Computed properties of CsRbH2 (R-3m)

The starting structure is that of CsH (Fm-3m), with half of the Cs replaced by Rb in one ordered arrangement.

PBEsol: plane-wave DFT (GPAW), gave the structure
HSE06: hybrid DFT (Quantum ESPRESSO), at the PBEsol geometry
MACE-MPA-0: machine-learned potential, relaxed for itself
revTPSS: meta-GGA DFT (VASP), at the PBEsol geometry

Computing times, on virtual CPUs of a shared server
Method | k-points | One run
PBEsol (GPAW) | 7×7×7 | 55 s on 2 CPUs
revTPSS (VASP) | 7×7×7 | not given
HSE06 (Quantum ESPRESSO) | 4×4×4 | not given
MACE-MPA-0 | n/a | under 1 s on 1 CPU
One run is the wall time to compute the 4-atom cell from scratch, at fixed geometry with those k-points, plus any analysis of its bands, orbitals and charges, which differs between methods.

data_CsRbH2
_symmetry_space_group_name_H-M 'R-3m'
_symmetry_Int_Tables_number 166
_cell_length_a 4.284
_cell_length_b 4.284
_cell_length_c 21.159
_cell_angle_alpha 90
_cell_angle_beta 90
_cell_angle_gamma 120
loop_
_atom_site_label
_atom_site_fract_x
_atom_site_fract_y
_atom_site_fract_z
H1 0 0 0.2547
Rb1 0 0 0
Cs1 0 0 0.5

Cs has 6 H at 3.10 Å; Rb has 6 H at 2.98 Å.

At 0 K, PBEsol finds no imaginary vibration at the zone centre.

Property | Method and value
Band gap (eV) | PBEsol gives 2.23, HSE06 gives 3.34, revTPSS gives 2.92
Formation energy (eV/atom) | PBEsol gives −0.193, MACE-MPA-0 gives −0.213
Volume per atom (Å³) | PBEsol gives 28.03, MACE-MPA-0 gives 29.45
Bulk modulus (GPa) | PBEsol gives 12, MACE-MPA-0 gives 15
Harmonic-mean electron mass (m_e) | revTPSS gives 0.492
Shear modulus (GPa) | PBEsol gives 8, MACE-MPA-0 gives 9
Highest TO phonon at Γ (cm⁻¹) | PBEsol gives 720, MACE-MPA-0 gives 745

In PBEsol the gap is nearly direct; the valence edge is mainly H s.